Relaxed structures: Si2CGe

One point defect at a time was put into Si2CGe: Si vacancy (site 3 of 8); Si vacancy (site 8 of 8). The perfect cell has 32 atoms. Its lattice was held, and the atoms relaxed.

Si2CGe (Pm), relaxed in r2SCAN:
{"group": "Pm", "cell": {"a": 5.724, "b": 3.442, "c": 12.24, "beta": 90.08}, "sites": [["C", "1a", 0.3727, 0, 0.9078], ["C", "1a", 0.8716, 0, 0.0683], ["C", "1a", 0.8846, 0, 0.5988], ["C", "1b", 0.3862, 0.5, 0.6784], ["Ge", "1a", 0.37, 0, 0.4397], ["Ge", "1b", 0.3702, 0.5, 0.1446], ["Ge", "1b", 0.8718, 0.5, 0.8341], ["Ge", "1b", 0.8747, 0.5, 0.3296], ["Si", "1a", 0.0351, 0, 0.9311], ["Si", "1a", 0.5321, 0, 0.6159], ["Si", "1a", 0.5351, 0, 0.0467], ["Si", "1a", 0.9699, 0, 0.4474], ["Si", "1b", 0.03, 0.5, 0.6591], ["Si", "1b", 0.4564, 0.5, 0.833], ["Si", "1b", 0.476, 0.5, 0.3281], ["Si", "1b", 0.9636, 0.5, 0.1376]]}

Si2CGe (Pm), relaxed in PBEsol (doubtful: it relaxed to a cell whose proportions differ from the given one's by over 8%):
{"group": "Pm", "cell": {"a": 5.631, "b": 3.28, "c": 12.763, "beta": 90.07}, "sites": [["C", "1a", 0.373, 0, 0.9069], ["C", "1a", 0.8709, 0, 0.0608], ["C", "1a", 0.8842, 0, 0.6045], ["C", "1b", 0.3854, 0.5, 0.6816], ["Ge", "1a", 0.3757, 0, 0.4497], ["Ge", "1b", 0.3695, 0.5, 0.1464], ["Ge", "1b", 0.8704, 0.5, 0.8275], ["Ge", "1b", 0.8845, 0.5, 0.3239], ["Si", "1a", 0.0384, 0, 0.9328], ["Si", "1a", 0.5339, 0, 0.6221], ["Si", "1a", 0.5362, 0, 0.0385], ["Si", "1a", 0.9646, 0, 0.4571], ["Si", "1b", 0.0336, 0.5, 0.6592], ["Si", "1b", 0.4521, 0.5, 0.8309], ["Si", "1b", 0.4719, 0.5, 0.3257], ["Si", "1b", 0.9557, 0.5, 0.1325]]}

A neutral Si vacancy (site 3 of 8) in Si2CGe (Pm), 32-atom cell, relaxed in r2SCAN:
31
Lattice="-5.7235 3.4421 -0.0038 5.7235 3.4421 0.0038 -0.0087 -3.4421 -12.2403" pbc="T T T"
Si -2.997 0 -11.731
Si 2.714 0 -11.692
C -4.934 0 -11.503
C 0.792 0 -11.479
Si 0.286 -1.737 -10.604
Si 0.286 1.737 -10.604
Ge -2.06 1.707 -10.383
Ge 3.664 1.735 -10.379
Ge -4.798 1.671 -8.263
Ge 0.925 1.771 -8.259
Si -2.456 1.255 -8.046
Si 3.268 2.187 -8.042
Si -0.032 0 -6.991
Ge -2.192 3.442 -7.019
Si 0.099 3.442 -6.826
C 0.447 0 -5.105
Ge 2.735 3.442 -5.081
C 0.535 3.442 -5.005
Si -3.042 3.442 -4.806
Si -0.253 1.753 -4.297
Si -0.253 5.132 -4.297
C 3.511 1.638 -4.006
C -2.212 1.804 -4.01
Ge 0.746 1.715 -2.169
Ge 0.746 5.169 -2.169
Si -2.605 1.731 -2.15
Si 3.119 1.711 -2.146
C -2.101 3.442 -1.175
C 3.613 3.442 -1.17
Si -0.182 0 -0.91
Si -0.174 3.442 -0.908

A neutral Si vacancy (site 3 of 8) in Si2CGe (Pm), 32-atom cell, relaxed in PBEsol (doubtful: it relaxed to a cell whose proportions differ from the given one's by over 8%):
31
Lattice="-5.6313 3.2802 -0.0034 5.6313 3.2802 0.0034 -0.0074 -3.2802 -12.7626" pbc="T T T"
Si -2.98 0 -12.313
Si 2.636 0 -12.31
C -4.88 0 -12.061
C 0.746 0 -12.022
Si 0.266 -1.652 -11.091
Si 0.266 1.652 -11.091
Ge -2.074 1.645 -10.836
Ge 3.557 1.635 -10.832
Ge 0.824 -1.486 -8.67
Ge 0.824 1.486 -8.67
Si -2.478 1.237 -8.486
Si 3.153 2.043 -8.482
Ge -2.14 3.28 -7.211
Si 0.167 3.28 -7.09
Si -0.434 0 -6.933
C 0.656 3.28 -5.261
C 0.566 0 -5.198
Ge 2.833 3.28 -5.183
Si -3.001 3.28 -4.968
Si -0.167 1.684 -4.467
Si -0.167 4.877 -4.467
C 3.515 1.565 -4.14
C -2.116 1.715 -4.143
Si -2.506 1.649 -2.256
Si 3.125 1.631 -2.253
Ge 0.772 1.661 -2.302
Ge 0.772 4.899 -2.302
C -2.066 3.28 -1.232
C 3.569 3.28 -1.246
Si -0.169 0 -0.954
Si -0.179 3.28 -0.911

A neutral Si vacancy (site 8 of 8) in Si2CGe (Pm), 32-atom cell, relaxed in r2SCAN:
31
Lattice="-5.7235 3.4421 -0.0038 5.7235 3.4421 0.0038 -0.0087 -3.4421 -12.2403" pbc="T T T"
Si -3.238 -0.308 -11.629
Si 2.485 0.308 -11.625
C -5.18 -0.086 -11.381
C 0.544 0.086 -11.378
Ge -2.348 1.721 -10.505
Si -0.012 1.721 -10.511
Ge -0.19 -1.721 -10.383
Si 3.264 1.721 -8.637
Ge 0.901 1.721 -8.278
Si -2.718 1.721 -8.212
Ge 0.745 -1.721 -8.114
Ge -2.139 -0.102 -6.92
Ge -2.139 3.544 -6.92
Si 0.163 0.057 -6.734
Si 0.163 3.385 -6.734
C 0.625 0.019 -4.888
C 0.625 3.423 -4.888
Si 2.644 3.422 -4.719
Si -3.079 3.462 -4.722
Si -0.229 5.163 -4.17
Si -0.227 1.721 -4.146
C -2.265 1.721 -3.967
C 3.453 1.721 -3.908
Si -2.706 1.721 -2.072
Ge 0.63 1.721 -1.984
Si 2.997 1.721 -2
Ge 0.632 5.163 -2.025
C -2.266 3.416 -1.099
C 3.458 3.468 -1.095
Si -0.352 -0.005 -0.791
Si -0.352 3.448 -0.791

A neutral Si vacancy (site 8 of 8) in Si2CGe (Pm), 32-atom cell, relaxed in PBEsol (doubtful: it relaxed to a cell whose proportions differ from the given one's by over 8%):
31
Lattice="-5.6313 3.2802 -0.0034 5.6313 3.2802 0.0034 -0.0074 -3.2802 -12.7626" pbc="T T T"
Si -3.104 -0.359 -12.189
Si 2.527 0.359 -12.186
C -4.996 -0.085 -11.951
C 0.635 0.085 -11.948
Ge -0.239 -1.64 -11.053
Si 0.052 1.64 -11.009
Ge -2.279 1.64 -10.911
Si 3.252 1.64 -9.007
Ge 0.559 -1.64 -8.583
Si -2.743 1.64 -8.57
Ge 0.863 1.64 -8.643
Ge -2.216 -0.138 -7.086
Ge -2.216 3.418 -7.086
Si 0.1 0.064 -6.929
Si 0.1 3.217 -6.929
C 0.581 0.014 -5.063
C 0.581 3.267 -5.063
Si -3.063 3.29 -4.841
Si 2.568 3.27 -4.838
Si -0.254 1.64 -4.32
Si -0.259 4.92 -4.349
C -2.238 1.64 -4.078
C 3.388 1.64 -4.022
Si -2.598 1.64 -2.156
Ge 0.67 4.92 -2.199
Ge 0.655 1.64 -2.149
Si 3.002 1.64 -2.084
C -2.179 3.263 -1.145
C 3.452 3.297 -1.142
Si -0.297 -0.02 -0.801
Si -0.297 3.3 -0.801
